Crystal record: HgAl2SeTe3 (P1)

The starting structure is a calculated one from the Open Quantum Materials Database.

Structure relaxed by HSE06 in our DFT code. Also run on that structure: r2SCAN+rVV10 (VASP). Relaxed separately: r2SCAN (our DFT code) and the machine-learned potential PET-OMat-S.

Computing times, on virtual CPUs of a shared AMD EPYC server
Method | k-points | One run
HSE06 (our DFT code) | 3×3×3 | 76 s on 1 CPU
r2SCAN (our DFT code) | 5×5×5 | 2.2 min on 1 CPU
r2SCAN+rVV10 (VASP) | 5×5×5 | not given
B1WC (VASP) | 3×3×3 | not given
PET-OMat-S | n/a | under 1 s on 1 CPU
One run is the wall time to compute the 7-atom cell from scratch, at fixed geometry with those k-points, plus any analysis of its bands, orbitals and charges, which differs between methods. Semilocal runs correct the energies, forces and stresses of HSE06 (our DFT code) for a coarse k-mesh, and a single run's time leaves them out.

Spin-orbit coupling is left out of the properties listed below, though the crystal holds Hg and Te. The HSE06 k-mesh is coarse, which can put its gap about 0.05 eV off.

The crystal is triclinic (P1). Its primitive cell in extended XYZ format, in Å:
7
Lattice="6.1213 -0.0045 0.01 -0.1282 6.152 -0.0063 -2.8926 -3.1184 5.8035" pbc="T T T"
Al 0.071 2.978 2.853
Al 2.92 2.994 0.089
Se 1.573 1.628 1.542
Te -1.427 1.315 4.233
Te 1.607 -1.427 4.238
Te 4.398 4.488 1.672
Hg 3.076 3.014 5.793

Al has 1 Se at 2.41 and 3 Te at 2.63 Å; Hg has 1 Se at 2.77 and 3 Te at 2.81 to 2.83 Å.

Property | Method and value
Band gap (eV) | HSE06 gives 1.97, r2SCAN gives 1.55, r2SCAN+rVV10 gives 1.53
Formation energy (eV/atom) | HSE06 gives −0.588, r2SCAN gives −0.563, PET-OMat-S gives −0.461
Volume per atom (Å³) | HSE06 gives 31.23, r2SCAN gives 31.31, PET-OMat-S gives 32.11
Bulk modulus (GPa) | PET-OMat-S gives 28
Harmonic-mean hole mass (m_e) | r2SCAN gives 0.35
Shear modulus (GPa) | PET-OMat-S gives 17
Debye temperature from elasticity (K) | PET-OMat-S gives 185

At 0 K, HSE06 finds no imaginary vibration at the zone centre.